Relaxed structures: W2MoSe2Te4

One point defect at a time was put into W2MoSe2Te4: Te vacancy (site 4 of 4); W vacancy (next to 6 Te); W vacancy (next to 6 Se). The perfect cell has 36 atoms. Its lattice was held, and the atoms relaxed.

A neutral Te vacancy (site 4 of 4) in W2MoSe2Te4 (P3m1), 36-atom cell, relaxed in r2SCAN+rVV10 (VASP):
{"group": "P3m1", "cell": {"a": 6.913, "c": 21.517}, "sites": [["Mo", "1a", 0, 0, 0.3326], ["Mo", "3d", 0.5001, 0.0002, 0.3322], ["Se", "1a", 0, 0, 0.5748], ["Se", "1a", 0, 0, 0.7249], ["Se", "3d", 0.0001, 0.5001, 0.5749], ["Se", "3d", 0.5, 0, 0.7253], ["Te", "1a", 0, 0, 0.9043], ["Te", "1b", "1/3", "2/3", 0.2471], ["Te", "1b", "1/3", "2/3", 0.4172], ["Te", "3d", 0.3323, 0.1662, 0.2472], ["Te", "3d", 0.3338, 0.1669, 0.4174], ["Te", "3d", 0.5005, 0.0009, 0.084], ["Te", "3d", 0.5045, 0.009, 0.9186], ["W", "1b", "1/3", "2/3", 0.0004], ["W", "1b", "1/3", "2/3", 0.6502], ["W", "3d", 0.2944, 0.1472, 0.9997], ["W", "3d", 0.3335, 0.1668, 0.6501]]}

A neutral Te vacancy (site 4 of 4) in W2MoSe2Te4 (P3m1), 36-atom cell, relaxed in rev-vdW-DF2 (VASP):
{"group": "P3m1", "cell": {"a": 6.903, "c": 21.358}, "sites": [["Mo", "1a", 0, 0, 0.3327], ["Mo", "3d", 0.5001, 0.0002, 0.3322], ["Se", "1a", 0, 0, 0.573], ["Se", "1a", 0, 0, 0.7258], ["Se", "3d", 0.0002, 0.5001, 0.573], ["Se", "3d", 0.5, 0, 0.7264], ["Te", "1a", 0, 0, 0.9027], ["Te", "1b", "1/3", "2/3", 0.2457], ["Te", "1b", "1/3", "2/3", 0.4186], ["Te", "3d", 0.3322, 0.1661, 0.2458], ["Te", "3d", 0.3338, 0.1669, 0.4189], ["Te", "3d", 0.5006, 0.0012, 0.0861], ["Te", "3d", 0.5045, 0.0089, 0.9179], ["W", "1b", "1/3", "2/3", 0.001], ["W", "1b", "1/3", "2/3", 0.6498], ["W", "3d", 0.293, 0.1465, 0.0003], ["W", "3d", 0.3336, 0.1668, 0.6497]]}

A neutral W vacancy (next to 6 Te) in W2MoSe2Te4 (P3m1), 36-atom cell, relaxed in r2SCAN+rVV10 (VASP):
{"group": "P3m1", "cell": {"a": 6.913, "c": 21.517}, "sites": [["Mo", "1a", 0, 0, 0.3342], ["Mo", "3d", 0.0007, 0.5003, 0.3345], ["Se", "1a", 0, 0, 0.5755], ["Se", "1a", 0, 0, 0.7253], ["Se", "3d", 0.0001, 0.5001, 0.5756], ["Se", "3d", 0.5, 0, 0.726], ["Te", "1a", 0, 0, 0.0945], ["Te", "1a", 0, 0, 0.8996], ["Te", "1b", "1/3", "2/3", 0.249], ["Te", "1b", "1/3", "2/3", 0.4197], ["Te", "3d", 0.002, 0.501, 0.9165], ["Te", "3d", 0.0049, 0.5024, 0.0769], ["Te", "3d", 0.3331, 0.1665, 0.4194], ["Te", "3d", 0.3346, 0.1673, 0.2494], ["W", "1b", "1/3", "2/3", 0.6508], ["W", "3d", 0.2867, 0.1433, 0.9971], ["W", "3d", 0.3337, 0.1669, 0.6507]]}

A neutral W vacancy (next to 6 Te) in W2MoSe2Te4 (P3m1), 36-atom cell, relaxed in rev-vdW-DF2 (VASP):
{"group": "P3m1", "cell": {"a": 6.903, "c": 21.358}, "sites": [["Mo", "1a", 0, 0, 0.3336], ["Mo", "3d", 0.001, 0.5005, 0.334], ["Se", "1a", 0, 0, 0.5738], ["Se", "1a", 0, 0, 0.7264], ["Se", "3d", 0.0001, 0.5001, 0.5738], ["Se", "3d", 0.5, 0, 0.7271], ["Te", "1a", 0, 0, 0.0962], ["Te", "1a", 0, 0, 0.8998], ["Te", "1b", "1/3", "2/3", 0.2469], ["Te", "1b", "1/3", "2/3", 0.4207], ["Te", "3d", 0.005, 0.5025, 0.9161], ["Te", "3d", 0.0076, 0.5038, 0.0791], ["Te", "3d", 0.333, 0.1665, 0.4203], ["Te", "3d", 0.3348, 0.1674, 0.2474], ["W", "1b", "1/3", "2/3", 0.6505], ["W", "3d", 0.2909, 0.1454, 0.998], ["W", "3d", 0.3337, 0.1669, 0.6504]]}

A neutral W vacancy (next to 6 Se) in W2MoSe2Te4 (P3m1), 36-atom cell, spin-polarized, relaxed in r2SCAN+rVV10 (VASP):
{"group": "P3m1", "cell": {"a": 6.913, "c": 21.517}, "sites": [["Mo", "1a", 0, 0, 0.3343], ["Mo", "3d", 0.5001, 0.0002, 0.3345], ["Se", "1a", 0, 0, 0.5775], ["Se", "1a", 0, 0, 0.7233], ["Se", "3d", 0.5041, 0.0083, 0.5753], ["Se", "3d", 0.5046, 0.0092, 0.7254], ["Te", "1a", 0, 0, 0.0827], ["Te", "1a", 0, 0, 0.912], ["Te", "1b", "1/3", "2/3", 0.2494], ["Te", "1b", "1/3", "2/3", 0.4196], ["Te", "3d", 0.0001, 0.5, 0.9119], ["Te", "3d", 0.3331, 0.1665, 0.4197], ["Te", "3d", 0.3335, 0.1667, 0.2493], ["Te", "3d", 0.5, 0, 0.0829], ["W", "1b", "1/3", "2/3", 0.9974], ["W", "3d", 0.3337, 0.1668, 0.9973], ["W", "3d", 0.348, 0.174, 0.6503]]}

A neutral W vacancy (next to 6 Se) in W2MoSe2Te4 (P3m1), 36-atom cell, spin-polarized, relaxed in rev-vdW-DF2 (VASP):
{"group": "P3m1", "cell": {"a": 6.903, "c": 21.358}, "sites": [["Mo", "1a", 0, 0, 0.3341], ["Mo", "3d", 0.5001, 0.0002, 0.3343], ["Se", "1a", 0, 0, 0.5751], ["Se", "1a", 0, 0, 0.7243], ["Se", "3d", 0.5027, 0.0054, 0.5739], ["Se", "3d", 0.5042, 0.0085, 0.7263], ["Te", "1a", 0, 0, 0.0849], ["Te", "1a", 0, 0, 0.9111], ["Te", "1b", "1/3", "2/3", 0.2478], ["Te", "1b", "1/3", "2/3", 0.4208], ["Te", "3d", 0.0001, 0.5, 0.9109], ["Te", "3d", 0.3331, 0.1665, 0.4209], ["Te", "3d", 0.3335, 0.1667, 0.2477], ["Te", "3d", 0.5, 0, 0.0851], ["W", "1b", "1/3", "2/3", 0.998], ["W", "3d", 0.3338, 0.1669, 0.9979], ["W", "3d", 0.345, 0.1725, 0.6497]]}
